Relaxed structures: MoCoGe

The outermost plane of Mo on both faces of a (001) film of MoCoGe was replaced by Zr, Hf or Ta. The film has 24 atoms in its cell. They relaxed, at the in-plane lattice that an earlier step gave it.

A (001) film of MoCoGe, about 14 Å thick (on the ordered crystal's own axes), relaxed in PBEsol:
24
Lattice="6.0088 0 0 0 3.7434 0 0 0 25.8962" pbc="T T F"
Ge 4.839 0.936 6.559
Mo 2.92 2.808 6.874
Co 0.973 0.936 7.391
Co 5.062 2.808 8.125
Ge 1.287 2.808 8.694
Mo 3.264 0.936 8.751
Mo 0.072 0.936 9.958
Ge 4.334 2.808 10.348
Co 2.085 2.808 10.841
Co 3.849 0.936 11.617
Ge 1.56 0.936 12.061
Mo 5.808 2.808 12.463
Mo 2.803 2.808 13.433
Ge 4.565 0.936 13.835
Co 0.845 0.936 14.28
Co 5.09 2.808 15.056
Ge 1.33 2.808 15.548
Mo 3.077 0.936 15.938
Mo 0.26 0.936 17.146
Ge 4.291 2.808 17.202
Co 2.057 2.808 17.771
Co 3.978 0.936 18.505
Mo 5.924 2.808 19.023
Ge 1.834 0.936 19.338

A (001) film of MoCoGe, about 14 Å thick (on the ordered crystal's own axes), relaxed in r2SCAN:
24
Lattice="6.0088 0 0 0 3.7434 0 0 0 25.8962" pbc="T T F"
Ge 4.848 0.936 6.473
Mo 2.928 2.808 6.821
Co 0.932 0.936 7.381
Co 5.066 2.808 8.081
Mo 3.269 0.936 8.684
Ge 1.292 2.808 8.656
Mo 0.085 0.936 9.948
Ge 4.324 2.808 10.314
Co 2.084 2.808 10.822
Co 3.851 0.936 11.605
Ge 1.572 0.936 12.062
Mo 5.802 2.808 12.446
Mo 2.798 2.808 13.45
Ge 4.576 0.936 13.834
Co 0.846 0.936 14.292
Co 5.088 2.808 15.074
Ge 1.32 2.808 15.582
Mo 3.09 0.936 15.948
Mo 0.265 0.936 17.213
Ge 4.297 2.808 17.24
Co 2.061 2.808 17.816
Co 3.936 0.936 18.515
Mo 5.933 2.808 19.075
Ge 1.843 0.936 19.424

A (001) film of MoCoGe, about 14 Å thick (on the ordered crystal's own axes), with Zr for the outermost Mo, spin-polarized, relaxed in PBEsol:
24
Lattice="6.0088 0 0 0 3.7434 0 0 0 25.779" pbc="T T F"
Zr 2.72 2.808 6.372
Ge 4.791 0.936 6.585
Co 1.018 0.936 7.279
Co 5.061 2.808 8.02
Ge 1.32 2.808 8.611
Mo 3.213 0.936 8.86
Mo 0.118 0.936 9.926
Ge 4.382 2.808 10.256
Co 2.125 2.808 10.782
Co 3.877 0.936 11.549
Ge 1.597 0.936 12.012
Mo 5.83 2.808 12.386
Mo 2.825 2.808 13.393
Ge 4.602 0.936 13.767
Co 0.873 0.936 14.23
Co 5.13 2.808 14.997
Ge 1.378 2.808 15.523
Mo 3.122 0.936 15.852
Mo 0.209 0.936 16.919
Ge 4.324 2.808 17.168
Co 2.057 2.808 17.759
Co 4.023 0.936 18.5
Ge 1.787 0.936 19.194
Zr 5.724 2.808 19.407

A (001) film of MoCoGe, about 14 Å thick (on the ordered crystal's own axes), with Zr for the outermost Mo, spin-polarized, relaxed in r2SCAN (doubtful):
24
Lattice="6.0088 0 0 0 3.7434 0 0 0 25.779" pbc="T T F"
Zr 2.758 2.808 6.259
Ge 4.838 0.936 6.457
Co 1.073 0.936 7.182
Co 4.995 2.808 7.977
Ge 1.303 2.808 8.557
Mo 3.223 0.936 8.77
Mo 0.092 0.936 9.878
Ge 4.363 2.808 10.264
Co 2.105 2.808 10.724
Co 3.871 0.936 11.556
Ge 1.589 0.936 11.979
Mo 5.843 2.808 12.412
Mo 2.838 2.808 13.367
Ge 4.593 0.936 13.8
Co 0.867 0.936 14.223
Co 5.109 2.808 15.055
Ge 1.359 2.808 15.515
Mo 3.097 0.936 15.901
Mo 0.219 0.936 17.009
Ge 4.308 2.808 17.222
Co 1.99 2.808 17.802
Co 4.077 0.936 18.597
Ge 1.833 0.936 19.322
Zr 5.763 2.808 19.519

A (001) film of MoCoGe, about 14 Å thick (on the ordered crystal's own axes), with Hf for the outermost Mo, spin-polarized, relaxed in PBEsol:
24
Lattice="6.0088 0 0 0 3.7434 0 0 0 25.779" pbc="T T F"
Hf 2.756 2.808 6.423
Ge 4.813 0.936 6.55
Co 1.031 0.936 7.271
Co 5.042 2.808 8.016
Ge 1.302 2.808 8.612
Mo 3.209 0.936 8.853
Mo 0.113 0.936 9.929
Ge 4.375 2.808 10.256
Co 2.119 2.808 10.781
Co 3.874 0.936 11.549
Ge 1.594 0.936 12.013
Mo 5.826 2.808 12.386
Mo 2.821 2.808 13.393
Ge 4.599 0.936 13.766
Co 0.87 0.936 14.23
Co 5.123 2.808 14.998
Ge 1.37 2.808 15.523
Mo 3.118 0.936 15.85
Mo 0.205 0.936 16.926
Ge 4.306 2.808 17.167
Co 2.037 2.808 17.763
Co 4.035 0.936 18.508
Ge 1.809 0.936 19.228
Hf 5.76 2.808 19.356

A (001) film of MoCoGe, about 14 Å thick (on the ordered crystal's own axes), with Hf for the outermost Mo, spin-polarized, relaxed in r2SCAN (doubtful):
24
Lattice="6.0088 0 0 0 3.7434 0 0 0 25.779" pbc="T T F"
Hf 2.8 2.808 6.323
Ge 4.855 0.936 6.418
Co 1.079 0.936 7.179
Co 4.979 2.808 7.973
Ge 1.285 2.808 8.559
Mo 3.217 0.936 8.761
Mo 0.087 0.936 9.878
Ge 4.357 2.808 10.262
Co 2.1 2.808 10.724
Co 3.869 0.936 11.557
Ge 1.586 0.936 11.978
Mo 5.839 2.808 12.412
Mo 2.835 2.808 13.367
Ge 4.59 0.936 13.801
Co 0.865 0.936 14.222
Co 5.104 2.808 15.055
Ge 1.353 2.808 15.517
Mo 3.092 0.936 15.901
Mo 0.212 0.936 17.018
Ge 4.29 2.808 17.22
Co 1.974 2.808 17.806
Co 4.083 0.936 18.599
Ge 1.85 0.936 19.361
Hf 5.805 2.808 19.456

A (001) film of MoCoGe, about 14 Å thick (on the ordered crystal's own axes), with Ta for the outermost Mo, spin-polarized, relaxed in PBEsol:
24
Lattice="6.0088 0 0 0 3.7434 0 0 0 25.779" pbc="T T F"
Ge 4.848 0.936 6.497
Ta 2.892 2.808 6.7
Co 1.014 0.936 7.28
Co 5.05 2.808 8.032
Ge 1.283 2.808 8.643
Mo 3.241 0.936 8.779
Mo 0.073 0.936 9.888
Ge 4.349 2.808 10.278
Co 2.094 2.808 10.794
Co 3.848 0.936 11.559
Ge 1.555 0.936 11.997
Mo 5.807 2.808 12.404
Mo 2.802 2.808 13.375
Ge 4.56 0.936 13.782
Co 0.844 0.936 14.22
Co 5.099 2.808 14.985
Ge 1.344 2.808 15.501
Mo 3.077 0.936 15.891
Mo 0.236 0.936 17
Ge 4.287 2.808 17.136
Co 2.046 2.808 17.747
Co 4.018 0.936 18.499
Ta 5.896 2.808 19.079
Ge 1.844 0.936 19.282

A (001) film of MoCoGe, about 14 Å thick (on the ordered crystal's own axes), with Ta for the outermost Mo, spin-polarized, relaxed in r2SCAN (doubtful):
24
Lattice="6.0088 0 0 0 3.7434 0 0 0 25.779" pbc="T T F"
Ge 4.779 0.936 6.354
Ta 2.884 2.808 6.588
Co 0.977 0.936 7.127
Co 5.033 2.808 7.947
Ge 1.293 2.808 8.601
Mo 3.238 0.936 8.697
Mo 0.099 0.936 9.891
Ge 4.339 2.808 10.24
Co 2.097 2.808 10.764
Co 3.878 0.936 11.559
Ge 1.601 0.936 11.999
Mo 5.835 2.808 12.38
Mo 2.831 2.808 13.399
Ge 4.605 0.936 13.78
Co 0.873 0.936 14.22
Co 5.102 2.808 15.015
Ge 1.334 2.808 15.539
Mo 3.103 0.936 15.888
Mo 0.233 0.936 17.082
Ge 4.297 2.808 17.178
Co 2.029 2.808 17.832
Co 3.982 0.936 18.652
Ta 5.889 2.808 19.191
Ge 1.775 0.936 19.425
